Relaxed structures: Cu2CdSnO4

Biaxial strain was applied to Cu2CdSnO4 in the (001) plane. Positive strain is tensile. Indices refer to the conventional cell of the ordered crystal (C2/m). The atoms and the rest of the lattice relaxed, so that the only stress is the imposed one.

Cu2CdSnO4 (C2/m), -2% biaxial strain in the (001) plane, relaxed in PBEsol (VASP):
{"group": "C2/m", "cell": {"a": 11.53, "b": 3.193, "c": 5.991, "beta": 97.63}, "sites": [["Cd", "2c", 0, 0, 0.5], ["Cu", "4i", 0.2467, 0.5, 0.8003], ["O", "4i", 0.0893, 0.5, 0.7266], ["O", "4i", 0.0942, 0, 0.1652], ["Sn", "2b", 0, 0.5, 0]]}

Cu2CdSnO4 (C2/m), -1% biaxial strain in the (001) plane, relaxed in PBEsol (VASP):
{"group": "C2/m", "cell": {"a": 11.646, "b": 3.226, "c": 5.956, "beta": 99.27}, "sites": [["Cd", "2c", 0, 0, 0.5], ["Cu", "4i", 0.2468, 0.5, 0.8029], ["O", "4i", 0.0891, 0.5, 0.7304], ["O", "4i", 0.0946, 0, 0.169], ["Sn", "2b", 0, 0.5, 0]]}

Cu2CdSnO4 (C2/m), +1% biaxial strain in the (001) plane, relaxed in PBEsol (VASP):
{"group": "C2/m", "cell": {"a": 11.881, "b": 3.291, "c": 5.869, "beta": 101.65}, "sites": [["Cd", "2c", 0, 0, 0.5], ["Cu", "4i", 0.2473, 0.5, 0.8064], ["O", "4i", 0.0896, 0.5, 0.7358], ["O", "4i", 0.0955, 0, 0.1746], ["Sn", "2b", 0, 0.5, 0]]}

Cu2CdSnO4 (C2/m), +2% biaxial strain in the (001) plane, relaxed in PBEsol (VASP):
{"group": "C2/m", "cell": {"a": 12.0, "b": 3.324, "c": 5.825, "beta": 102.67}, "sites": [["Cd", "2c", 0, 0, 0.5], ["Cu", "4i", 0.2476, 0.5, 0.8077], ["O", "4i", 0.0899, 0.5, 0.738], ["O", "4i", 0.096, 0, 0.1768], ["Sn", "2b", 0, 0.5, 0]]}

Cu2CdSnO4 (C2/m), +2% biaxial strain in the (001) plane, other dimensions held, relaxed in PBEsol (VASP):
{"group": "C2/m", "cell": {"a": 11.999, "b": 3.324, "c": 5.916, "beta": 100.71}, "sites": [["Cd", "2c", 0, 0, 0.5], ["Cu", "4i", 0.2472, 0.5, 0.8089], ["O", "4i", 0.0898, 0.5, 0.7344], ["O", "4i", 0.0955, 0, 0.1699], ["Sn", "2b", 0, 0.5, 0]]}
